As2SeTe2 (R-3m)

As2SeTe2 was derived from Sb2SeTe2 (C2/m; itself made from Sb2Te3 by substitution) by replacing Sb by As, then relaxing it anew from a structure of space group R-3m.

Method
PBE+D3(BJ): plane-wave DFT (VASP), gave the structure
PET-OMAD-S+D3(BJ): machine-learned potential, relaxed for itself

Computing times, on virtual CPUs of a shared server
Method | k-points | Work | Runs | Total CPU time
PBE+D3(BJ) (VASP) | 7×7×3 or 8×8×8 | 3 cells of 5 to 10 atoms, relaxed, some with phonons and elastic constants | 61 | 75 min
PET-OMAD-S+D3(BJ) | n/a | 3 cells of 5 to 10 atoms, relaxed, some with phonons and elastic constants | 106 | 1.3 min
This crystal was computed as one of a series. A total includes any relaxation, mostly from another method's geometry, and further runs for band edges, spin states, other properties or references, whose cells and meshes can differ.

Spin-orbit coupling is left out of the properties listed below, though the crystal holds Te.

Structure
data_As2SeTe2
_symmetry_space_group_name_H-M 'R-3m'
_symmetry_Int_Tables_number 166
_cell_length_a 3.948
_cell_length_b 3.948
_cell_length_c 28.328
_cell_angle_alpha 90
_cell_angle_beta 90
_cell_angle_gamma 120
loop_
_atom_site_label
_atom_site_fract_x
_atom_site_fract_y
_atom_site_fract_z
Se1 0 0 0.5
As1 0 0 0.1085
Te1 0 0 0.2825

Te has 3 As at 2.80 Å.

Stability
At 0 K, PBE+D3(BJ) finds no imaginary vibration at the zone centre.

Properties
Property | Method and value
Band gap (eV) | PBE+D3(BJ) gives 0.21
Formation energy (eV/atom) | PBE+D3(BJ) gives −0.070, PET-OMAD-S+D3(BJ) gives −0.074
Volume per atom (Å³) | PBE+D3(BJ) gives 25.49, PET-OMAD-S+D3(BJ) gives 24.10
Bulk modulus (GPa) | PBE+D3(BJ) gives 44, PET-OMAD-S+D3(BJ) gives 54
Shear modulus (GPa) | PBE+D3(BJ) gives 30, PET-OMAD-S+D3(BJ) gives 25
Highest TO phonon at Γ (cm⁻¹) | PBE+D3(BJ) gives 219, PET-OMAD-S+D3(BJ) gives 213

The PBE+D3(BJ) gap is so narrow that the bands may be crossed or inverted.